Monoclinic FeC2N2Te2 from first principles

This crystal was modelled from FeC2N2S2 (C2/m) by replacing S by Te.

How was it computed?
We optimised the atoms and lattice with plane-wave rev-vdW-DF2 in VASP, keeping the symmetry. We then ran the hybrid HSE06 (VASP) and r2SCAN+rVV10 (VASP) on the result.

Computing times, on virtual CPUs of a shared server
Method | k-points | One run
rev-vdW-DF2 (VASP) | 10×10×6 | 2.1 min on 12 CPUs
r2SCAN+rVV10 (VASP) | 10×10×6 | 7.2 min on 6 CPUs
HSE06 (VASP) | 6×6×3 | 36 min on 16 CPUs
One run is the wall time to compute the 7-atom cell from scratch, at fixed geometry with those k-points, plus any analysis of its bands, orbitals and charges, which differs between methods.

The HSE06 k-mesh misses a band edge, which was reached by a step of 0.19 eV along the rev-vdW-DF2 bands. The properties listed below are for a state with no moment on Fe. Spin-orbit coupling is left out of the properties listed below, though the crystal holds Te. The formation energy's elemental references include diamond-cubic C. In rev-vdW-DF2, the valence edge lies off the points of symmetry and was only roughly located, which at times puts the hole mass 10% or more off.

Where are the atoms?
The crystal is monoclinic, C2/m (No. 12), with a = 10.965 Å, b = 3.833 Å, c = 6.248 Å, β = 102.8°. Its sites are C 4i (0.7750, 0, 0.205); N 4i (0.8657, 0, 0.134); Te 4i (0.5964, 0, 0.265); Fe 2a (0, 0, 0).

What is known of its stability?
At 0 K, local-orbital LDA in the program SIESTA finds no imaginary vibration at the zone centre. In rev-vdW-DF2 it is unstable against its elements.

What does the calculation predict?
Method | Band gap (eV) | Formation energy (eV/atom) | Volume per atom (Å³) | Harmonic-mean hole mass (m_e)
rev-vdW-DF2 | 0.66 | 0.298 | 18.29 | 2.06
HSE06 | 2.13 | n/a | n/a | n/a
r2SCAN+rVV10 | 1.14 | n/a | n/a | 2.07

In rev-vdW-DF2 the gap is indirect; the valence edge is mainly Fe d; the conduction edge is mainly Fe d. Local-orbital LDA in the program SIESTA disagrees on the harmonic-mean hole mass, giving 1.41 m_e.